Relaxed structures: Cs2TiF4Cl2

Films of Cs2TiF4Cl2 with (010) faces were cut to different thicknesses. Each has the bulk's composition, and bare surfaces. Indices refer to the conventional cell of the ordered crystal (C2/m). The in-plane lattice was held at the bulk's, and all atoms relaxed.

The (010) surface of Cs2TiF4Cl2 (C2/m), 3.4 Å film, relaxed in PBEsol:
9
Lattice="9.8276 0.047 0 -1.1136 7.0636 0 0 0 15.6399" pbc="T T F"
F 4.663 2.219 6.558
F 4.051 4.892 6.558
Cs 6.793 0.494 7.82
Cl 2.024 3.018 7.82
Ti 4.357 3.555 7.82
Cl 6.69 4.093 7.82
Cs 1.922 6.617 7.82
F 4.663 2.219 9.082
F 4.051 4.892 9.082

The (010) surface of Cs2TiF4Cl2 (C2/m), 6.9 Å film, relaxed in PBEsol:
18
Lattice="9.8276 0.047 0 -1.1136 7.0636 0 0 0 19.0649" pbc="T T F"
F 4.567 2.151 6.842
F 4.147 4.96 6.842
Cs 7.003 0.369 7.915
Cl 2.01 3.07 7.918
Cl 6.704 4.04 7.918
Cs 1.711 6.742 7.915
Ti 4.357 3.555 8.022
F 4.791 2.35 9.385
F 3.923 4.761 9.385
F 9.394 1.253 9.68
F -0.68 5.858 9.68
Ti 0 0 11.043
Cl 2.347 0.485 11.147
Cs 7.182 3.234 11.15
Cs 1.532 3.877 11.15
Cl 6.367 6.626 11.147
F -0.21 1.405 12.223
F 8.924 5.706 12.223

The (010) surface of Cs2TiF4Cl2 (C2/m), 10.3 Å film, relaxed in PBEsol:
27
Lattice="9.8276 0.047 0 -1.1136 7.0636 0 0 0 22.4899" pbc="T T F"
F 4.331 2.158 6.627
F 4.383 4.952 6.627
Cl 6.742 3.517 7.807
Cl 1.972 3.593 7.807
Ti 4.357 3.555 7.809
Cs 2.65 0.047 7.955
Cs 6.064 7.064 7.955
F 4.326 2.273 9.202
F 4.388 4.838 9.202
F 0.371 1.238 9.923
F 8.343 5.873 9.923
Ti 0 0 11.245
Cl 7.503 0.646 11.245
Cs 2.265 3.229 11.245
Cs 6.449 3.882 11.245
Cl 1.211 6.465 11.245
F 0.371 1.238 12.567
F 8.343 5.873 12.567
F 4.326 2.273 13.288
F 4.388 4.838 13.288
Cs 2.65 0.047 14.535
Cs 6.064 7.064 14.535
Cl 6.742 3.517 14.683
Cl 1.972 3.593 14.683
Ti 4.357 3.555 14.68
F 4.331 2.158 15.863
F 4.383 4.952 15.863

The (010) surface of Cs2TiF4Cl2 (C2/m), 13.7 Å film, relaxed in PBEsol:
36
Lattice="9.8276 0.047 0 -1.1136 7.0636 0 0 0 25.915" pbc="T T F"
F 4.283 2.166 6.629
F 4.431 4.945 6.629
Cl 6.742 3.431 7.81
Ti 4.357 3.555 7.817
Cl 1.972 3.68 7.81
Cs 2.585 0.103 7.947
Cs 6.129 7.008 7.947
F 4.268 2.282 9.21
F 4.446 4.829 9.21
F 0.308 1.251 9.878
F 8.406 5.86 9.878
Ti 0 0 11.207
Cs 2.186 3.301 11.225
Cs 6.528 3.81 11.225
Cl 7.478 0.491 11.255
Cl 1.236 6.62 11.255
F 0.248 1.287 12.518
F 8.466 5.824 12.518
F 4.109 2.268 13.397
F 4.605 4.842 13.397
Cs 2.171 0.255 14.69
Cl 6.707 3.112 14.66
Ti 4.357 3.555 14.708
Cl 2.007 3.999 14.66
Cs 6.543 6.856 14.69
F 4.049 2.304 16.037
F 4.665 4.806 16.037
F 0.089 1.274 16.705
F 8.626 5.837 16.705
Cs 1.772 3.453 17.967
Cs 6.942 3.658 17.967
Ti 0 0 18.098
Cl 7.443 0.172 18.105
Cl 1.271 6.939 18.105
F 0.074 1.389 19.286
F 8.64 5.721 19.286
